Relaxed structures: Ge2TeSe

A uniaxial stress strained Ge2TeSe along [100]. Positive strain is tensile. Indices refer to the conventional cell of the ordered crystal (Pmc21). The atoms and the rest of the lattice relaxed, so that the only stress is the imposed one.

Ge2TeSe (Pmc21), -1.2% uniaxial strain along [100], relaxed in rev-vdW-DF2 (VASP):
{"group": "Pmc2_1", "cell": {"a": 4.032, "b": 4.47, "c": 11.542}, "sites": [["Ge", "2a", 0, 0.1106, 0.6252], ["Ge", "2b", 0.5, 0.3299, 0.3652], ["Se", "2b", 0.5, 0.2683, 0.1452], ["Te", "2a", 0, 0.2408, 0.8645]]}

Ge2TeSe (Pmc21), -2.4% uniaxial strain along [100], relaxed in rev-vdW-DF2 (VASP):
{"group": "Pmc2_1", "cell": {"a": 3.983, "b": 4.534, "c": 11.498}, "sites": [["Ge", "2a", 0, 0.1085, 0.623], ["Ge", "2b", 0.5, 0.3319, 0.3674], ["Se", "2b", 0.5, 0.2659, 0.1464], ["Te", "2a", 0, 0.2437, 0.8631]]}

Ge2TeSe (Pmc21), -3.6% uniaxial strain along [100], relaxed in rev-vdW-DF2 (VASP):
{"group": "Pmc2_1", "cell": {"a": 3.934, "b": 4.604, "c": 11.444}, "sites": [["Ge", "2a", 0, 0.1109, 0.621], ["Ge", "2b", 0.5, 0.3297, 0.3699], ["Se", "2b", 0.5, 0.2587, 0.1477], ["Te", "2a", 0, 0.2509, 0.8615]]}

Ge2TeSe (Pmc21), -3.6% uniaxial strain along [100], other dimensions held, relaxed in rev-vdW-DF2 (VASP):
{"group": "Pmc2_1", "cell": {"a": 3.934, "b": 4.409, "c": 11.592}, "sites": [["Ge", "2a", 0, 0.1041, 0.6248], ["Ge", "2b", 0.5, 0.3334, 0.3644], ["Se", "2b", 0.5, 0.2845, 0.1449], ["Te", "2a", 0, 0.227, 0.866]]}
